Relaxed structures: Ti6CoSe2

One point defect at a time was put into Ti6CoSe2: Ti vacancy (11-fold site); Co-on-Ti antisite (12-fold site); Co-on-Se antisite. The perfect cell has 27 atoms. Its lattice was held, and the atoms relaxed.

Ti6CoSe2 (P31m), relaxed in r2SCAN:
{"group": "P31m", "cell": {"a": 6.914, "c": 3.351}, "sites": [["Co", "1a", 0, 0, 0.0003], ["Se", "2b", "1/3", "2/3", 0.4999], ["Ti", "3c", 0, 0.2463, 0.5], ["Ti", "3c", 0, 0.5877, 0]]}

Ti6CoSe2 (P31m), relaxed in PBEsol:
{"group": "P31m", "cell": {"a": 6.866, "c": 3.308}, "sites": [["Co", "1a", 0, 0, 0.9997], ["Se", "2b", "1/3", "2/3", 0.5], ["Ti", "3c", 0, 0.412, 0], ["Ti", "3c", 0, 0.7524, 0.5001]]}

A neutral Ti vacancy (11-fold site) in Ti6CoSe2 (P31m), 27-atom cell, relaxed in r2SCAN:
26
Lattice="6.9136 0 3.3506 -3.4568 5.9874 3.3506 -3.4568 -5.9874 3.3506" pbc="T T T"
Ti -1.725 0 1.684
Ti -1.42 -2.378 3.349
Co 0.054 0 3.288
Ti -1.42 2.378 3.349
Ti 2.868 0 3.382
Ti -2.569 -4.524 4.916
Ti -2.569 4.524 4.916
Se -0.007 -3.975 4.994
Se 3.451 -1.999 5.029
Se 3.451 1.999 5.029
Se -0.007 3.975 4.994
Se -3.458 -1.993 5.065
Ti 0.839 -1.437 5.055
Ti -1.706 0 5.094
Ti 0.839 1.437 5.055
Se -3.458 1.993 5.065
Ti 2.038 -3.52 6.708
Ti -1.396 -2.501 6.701
Ti 2.872 0 6.685
Ti -1.396 2.501 6.701
Ti 2.038 3.52 6.708
Co -0.035 0 6.791
Ti -1.796 0 8.305
Ti 0.87 -1.478 8.444
Ti 0.87 1.478 8.444
Co -0.075 0 10.005

A neutral Ti vacancy (11-fold site) in Ti6CoSe2 (P31m), 27-atom cell, relaxed in PBEsol:
26
Lattice="6.8663 0 3.3084 -3.4332 5.9464 3.3084 -3.4332 -5.9464 3.3084" pbc="T T T"
Ti -1.716 0 1.663
Ti -1.411 -2.365 3.309
Co 0.053 0 3.253
Ti 2.846 0 3.34
Ti -1.411 2.365 3.309
Ti -2.551 -4.484 4.858
Se -0.009 -3.953 4.925
Se -0.009 3.953 4.925
Ti -2.551 4.484 4.858
Se -3.437 -1.978 5.009
Se 3.429 -1.984 4.966
Ti 0.84 -1.441 4.988
Ti -1.709 0 5.035
Ti 0.84 1.441 4.988
Se -3.437 1.978 5.009
Se 3.429 1.984 4.966
Ti 2.023 -3.494 6.621
Ti -1.384 -2.485 6.617
Ti 2.854 0 6.601
Ti -1.384 2.485 6.617
Ti 2.023 3.494 6.621
Co -0.022 0 6.699
Ti -1.791 0 8.19
Ti 0.87 -1.477 8.337
Ti 0.87 1.477 8.337
Co -0.081 0 9.878

A neutral Co-on-Ti antisite (12-fold site) in Ti6CoSe2 (P31m), 27-atom cell, relaxed in r2SCAN:
27
Lattice="6.9136 0 3.3506 -3.4568 5.9874 3.3506 -3.4568 -5.9874 3.3506" pbc="T T T"
Co 0.032 0 0.111
Ti 0.866 -1.481 1.733
Ti 0.866 1.481 1.733
Ti -1.71 0 1.753
Ti 2.936 0 3.334
Ti -1.464 -2.48 3.369
Co 0.017 0 3.381
Ti -1.464 2.48 3.369
Se 0.017 -4.017 5.032
Se -3.514 -1.995 5.032
Se 3.463 -2.027 5.014
Ti 0.875 -1.505 4.988
Ti -1.745 0 4.963
Ti 0.875 1.505 4.988
Se -3.514 1.995 5.032
Se 3.463 2.027 5.014
Se 0.017 4.017 5.032
Co 0.012 0 6.554
Ti 2.04 -3.611 6.68
Ti -1.444 -2.36 6.71
Ti -4.054 0 6.74
Ti 2.802 0 6.673
Ti -1.444 2.36 6.71
Ti 2.04 3.611 6.68
Ti 0.772 -1.411 8.353
Co -1.513 0 8.367
Ti 0.772 1.411 8.353

A neutral Co-on-Ti antisite (12-fold site) in Ti6CoSe2 (P31m), 27-atom cell, relaxed in PBEsol:
27
Lattice="6.8663 0 3.3084 -3.4332 5.9464 3.3084 -3.4332 -5.9464 3.3084" pbc="T T T"
Co 0.017 0 0.103
Ti 0.869 -1.477 1.707
Ti -1.705 0 1.736
Ti 0.869 1.477 1.707
Ti -1.447 -2.463 3.329
Co 0.016 0 3.342
Ti 2.907 0 3.297
Ti -1.447 2.463 3.329
Ti 0.873 -1.506 4.93
Ti -1.744 0 4.902
Ti 0.873 1.506 4.93
Se 0.033 -4.004 4.967
Se -3.488 -1.985 4.969
Se 3.442 -2.013 4.951
Se -3.488 1.985 4.969
Se 3.442 2.013 4.951
Se 0.033 4.004 4.967
Co 0.008 0 6.477
Ti 2.032 -3.581 6.603
Ti -1.425 -2.353 6.614
Ti -4.036 0 6.646
Ti 2.779 0 6.593
Ti -1.425 2.353 6.614
Ti 2.032 3.581 6.603
Ti 0.769 -1.41 8.25
Ti 0.769 1.41 8.25
Co -1.559 0 8.252

A neutral Co-on-Se antisite in Ti6CoSe2 (P31m), 27-atom cell, relaxed in r2SCAN:
{"group": "R3", "cell": {"a": 11.975, "c": 10.052}, "sites": [["Co", "3a", 0, 0, 0.4969], ["Co", "9b", 0.002, 0.6633, 0.0003], ["Se", "3a", 0, 0, 0.167], ["Se", "3a", 0, 0, 0.8299], ["Se", "9b", 0.0005, 0.3322, 0.1669], ["Ti", "9b", 0.0803, 0.8329, 0.5008], ["Ti", "9b", 0.0818, 0.8314, 0.1654], ["Ti", "9b", 0.0819, 0.8308, 0.8338], ["Ti", "9b", 0.1891, 0.0596, 0.3404], ["Ti", "9b", 0.1929, 0.0602, 0.662], ["Ti", "9b", 0.1942, 0.0586, 0.9991]]}

A neutral Co-on-Se antisite in Ti6CoSe2 (P31m), 27-atom cell, relaxed in PBEsol:
{"group": "R3", "cell": {"a": 11.893, "c": 9.925}, "sites": [["Co", "3a", 0, 0, 0.4993], ["Co", "9b", 0.0009, 0.6634, 0.0001], ["Se", "3a", 0, 0, 0.1682], ["Se", "3a", 0, 0, 0.8305], ["Se", "9b", 0.0004, 0.3326, 0.1668], ["Ti", "9b", 0.0809, 0.8348, 0.5002], ["Ti", "9b", 0.0821, 0.8318, 0.834], ["Ti", "9b", 0.0823, 0.8324, 0.1656], ["Ti", "9b", 0.1914, 0.0598, 0.3374], ["Ti", "9b", 0.1929, 0.0598, 0.6633], ["Ti", "9b", 0.1944, 0.0584, 0.9999]]}
